Relaxed structures: SnSi2Ge3

One point defect at a time was put into SnSi2Ge3: Sn-on-Si antisite (site 2 of 2); Sn-on-Ge antisite (next to 1 Si and 3 Sn); Ge-on-Sn antisite. The perfect cell has 24 atoms. Its lattice was held, and the atoms relaxed.

A neutral Sn-on-Si antisite (site 2 of 2) in SnSi2Ge3 (P3m1), 24-atom cell, relaxed in PBEsol:
{"group": "P3m1", "cell": {"a": 8.097, "c": 9.956}, "sites": [["Ge", "1a", 0, 0, 0.6009], ["Ge", "1b", "1/3", "2/3", 0.2695], ["Ge", "1c", "2/3", "1/3", 0.8893], ["Ge", "3d", 0.0002, 0.5001, 0.5829], ["Ge", "3d", 0.1684, 0.3368, 0.9013], ["Ge", "3d", 0.3521, 0.176, 0.2606], ["Si", "1c", "2/3", "1/3", 0.6528], ["Si", "3d", 0.1682, 0.3363, 0.6627], ["Si", "3d", 0.5004, 0.0007, 0.3414], ["Sn", "1a", 0, 0, 0.3405], ["Sn", "1b", "1/3", "2/3", 0.0076], ["Sn", "3d", 0.3377, 0.1689, 0.9976]]}

A neutral Sn-on-Ge antisite (next to 1 Si and 3 Sn) in SnSi2Ge3 (P3m1), 24-atom cell, relaxed in PBEsol:
{"group": "P3m1", "cell": {"a": 8.097, "c": 9.956}, "sites": [["Ge", "1b", "1/3", "2/3", 0.5864], ["Ge", "1c", "2/3", "1/3", 0.2627], ["Ge", "3d", 0.0002, 0.5001, 0.8976], ["Ge", "3d", 0.1676, 0.3353, 0.2718], ["Ge", "3d", 0.3373, 0.1686, 0.5802], ["Si", "1a", 0, 0, 0.6404], ["Si", "1b", "1/3", "2/3", 0.3468], ["Si", "3d", 0.0006, 0.5003, 0.6587], ["Si", "3d", 0.3364, 0.1682, 0.3397], ["Sn", "1a", 0, 0, 0.8937], ["Sn", "1c", "2/3", "1/3", 0.9998], ["Sn", "3d", 0.1727, 0.3454, 0.0088]]}

A neutral Ge-on-Sn antisite in SnSi2Ge3 (P3m1), 24-atom cell, relaxed in PBEsol:
{"group": "P3m1", "cell": {"a": 8.097, "c": 9.956}, "sites": [["Ge", "1a", 0, 0, 0.2522], ["Ge", "1a", 0, 0, 0.9989], ["Ge", "1b", "1/3", "2/3", 0.8956], ["Ge", "1c", "2/3", "1/3", 0.5896], ["Ge", "3d", 0, 0.5, 0.2671], ["Ge", "3d", 0.1654, 0.3309, 0.5814], ["Ge", "3d", 0.3197, 0.1599, 0.904], ["Si", "1b", "1/3", "2/3", 0.6549], ["Si", "1c", "2/3", "1/3", 0.345], ["Si", "3d", 0.1653, 0.3305, 0.3384], ["Si", "3d", 0.3305, 0.1652, 0.6625], ["Sn", "3d", 0.0002, 0.5001, 0.0013]]}
